Relaxed structures: Mo6PtAg

One point defect at a time was put into Mo6PtAg: Pt vacancy; Ag-on-Pt antisite. The perfect cell has 32 atoms. Its lattice was held, and the atoms relaxed.

Mo6PtAg (Pm-3), relaxed in r2SCAN (VASP):
{"group": "Pm-3", "cell": {"a": 5.003}, "sites": [["Ag", "1a", 0, 0, 0], ["Mo", "6g", 0, 0.2513, 0.5], ["Pt", "1b", 0.5, 0.5, 0.5]]}

A neutral Pt vacancy in Mo6PtAg (Pm-3), 32-atom cell, relaxed in r2SCAN (VASP):
{"group": "Im-3", "cell": {"a": 10.007}, "sites": [["Ag", "8c", 0.25, 0.25, 0.25], ["Mo", "24g", 0, 0.2436, 0.1207], ["Mo", "24g", 0, 0.2522, 0.377], ["Pt", "6b", 0, 0, 0.5]]}

A neutral Pt vacancy in Mo6PtAg (Pm-3), 32-atom cell, relaxed in PBEsol (GPAW):
{"group": "Im-3", "cell": {"a": 9.935}, "sites": [["Ag", "8c", 0.25, 0.25, 0.25], ["Mo", "24g", 0, 0.244, 0.1213], ["Mo", "24g", 0, 0.252, 0.3761], ["Pt", "6b", 0, 0, 0.5]]}

A neutral Ag-on-Pt antisite in Mo6PtAg (Pm-3), 32-atom cell, relaxed in r2SCAN (VASP):
{"group": "Im-3", "cell": {"a": 10.007}, "sites": [["Ag", "2a", 0, 0, 0], ["Ag", "8c", 0.25, 0.25, 0.25], ["Mo", "24g", 0, 0.2505, 0.376], ["Mo", "24g", 0, 0.2514, 0.1244], ["Pt", "6b", 0, 0, 0.5]]}

A neutral Ag-on-Pt antisite in Mo6PtAg (Pm-3), 32-atom cell, relaxed in PBEsol (GPAW):
{"group": "Im-3", "cell": {"a": 9.935}, "sites": [["Ag", "2a", 0, 0, 0], ["Ag", "8c", 0.25, 0.25, 0.25], ["Mo", "24g", 0, 0.2504, 0.3756], ["Mo", "24g", 0, 0.2514, 0.1246], ["Pt", "6b", 0, 0, 0.5]]}
